Hexagonal ThTl2F6 from first principles

The starting structure is a calculated one from the Alexandria database (agm005649413).

Our DFT code relaxed the cell in r2SCAN, with our DFT code's soft PAW datasets, plane waves to 500 eV, Gaussian smearing of 0.02 eV. That geometry also served for the hybrid HSE06 (our DFT code). A copy was also relaxed with PBEsol (our DFT code).

Computing times, on virtual CPUs of a shared Intel Xeon server
Method | k-points | One run
r2SCAN (our DFT code) | 5×5×7 | 98 s on 1 CPU
PBEsol (our DFT code) | 5×5×7 | 52 s on 1 CPU
rSCAN (VASP) | 5×5×7 | not given
SCAN+rVV10 (VASP) | 5×5×7 | not given
HSE06 (our DFT code) | 3×3×4 | 3.2 min on 1 CPU
DD-r2SCANH (our DFT code) | 3×3×4 | 3.8 min on 1 CPU
One run is the wall time to compute the 9-atom cell from scratch, at fixed geometry with those k-points, plus any analysis of its bands, orbitals and charges, which differs between methods. One run of DD-r2SCANH (our DFT code) leaves out the run for its permittivity.

Spin-orbit coupling is left out of the properties listed below, though the crystal holds Th and Tl.

The crystal is hexagonal (P-62m). Its primitive cell in JSON:
{"lattice_angstrom": [[6.8704, 0.0, 0.0], [-3.4352, 5.9499, 0.0], [0.0, 0.0, 3.842]], "species": ["F", "F", "F", "F", "F", "F", "Tl", "Tl", "Th"], "fractional": [[0.2197, 0.0, 0.0], [0.7803, 0.7803, 0.0], [0.0, 0.2197, 0.0], [0.6674, 0.0, 0.5], [0.3326, 0.3326, 0.5], [0.0, 0.6674, 0.5], [0.3333, 0.6667, 0.0], [0.6667, 0.3333, 0.0], [0.0, 0.0, 0.5]]}

Property | r2SCAN | HSE06 | PBEsol
Band gap (eV) | 4.17 | 4.77 | 3.70
Formation energy (eV/atom) | −3.354 | n/a | −3.074
Volume per atom (Å³) | 17.45 | n/a | 17.15
Mean static permittivity | 18.2 | n/a | 20.2
Bulk modulus (GPa) | n/a | n/a | 52
Harmonic-mean electron mass (m_e) | 0.578 | n/a | 0.581

In r2SCAN the valence edge is mainly Tl s and F p; the conduction edge is mainly Tl p. The hybrid DD-r2SCANH in our DFT code disagrees on the band gap, giving 6.12 eV.

At 0 K, r2SCAN finds no imaginary vibration at the zone centre.